Computed properties of Mg7ZnGe4 (P-43m)

This crystal was modelled from Mg2Ge (Fm-3m) by replacing 12.5% of the Mg by Zn in an ordered pattern.

We optimised the atoms and lattice with plane-wave r2SCAN, keeping the symmetry. For comparison we relaxed it with the hybrid HSE06, PBEsol and the machine-learned potential PET-OMAD-S.

Computing times, on virtual CPUs of a shared AMD EPYC server
Method | k-points | One run
r2SCAN | 5×5×5 | 42 s on 1 CPU
PBEsol | 5×5×5 | 30 s on 1 CPU
HSE06 | 5×5×5 | 60 s on 6 CPUs
PET-OMAD-S | n/a | under 1 s on 1 CPU
One run is the wall time to compute the 12-atom cell from scratch, at fixed geometry with those k-points, plus any analysis of its bands, orbitals and charges, which differs between methods.

Property | r2SCAN | HSE06 | PBEsol | PET-OMAD-S
Formation energy (eV/atom) | −0.289 | −0.268 | −0.228 | −0.233
Volume per atom (Å³) | 20.98 | 21.19 | 20.91 | 20.89
Bulk modulus (GPa) | n/a | 56 | 54 | 52
Shear modulus (GPa) | n/a | 45 | 38 | 32
Debye temperature from elasticity (K) | n/a | 427 | 396 | 365

It has no band gap in r2SCAN. It has none in HSE06 either.

At 0 K, r2SCAN finds no imaginary vibration at the zone centre.

The crystal is cubic (P-43m). Its primitive cell in fractional coordinates:
a, b, c = 6.314, 6.314, 6.314 Å; α, β, γ = 90°, 90°, 90°
Zn 0.75 0.75 0.75
Mg 0.75 0.25 0.25
Mg 0.25 0.75 0.25
Mg 0.25 0.25 0.75
Mg 0.25 0.25 0.25
Mg 0.25 0.75 0.75
Mg 0.75 0.25 0.75
Mg 0.75 0.75 0.25
Ge 0.9969 0.9969 0.9969
Ge 0.9969 0.5031 0.5031
Ge 0.5031 0.9969 0.5031
Ge 0.5031 0.5031 0.9969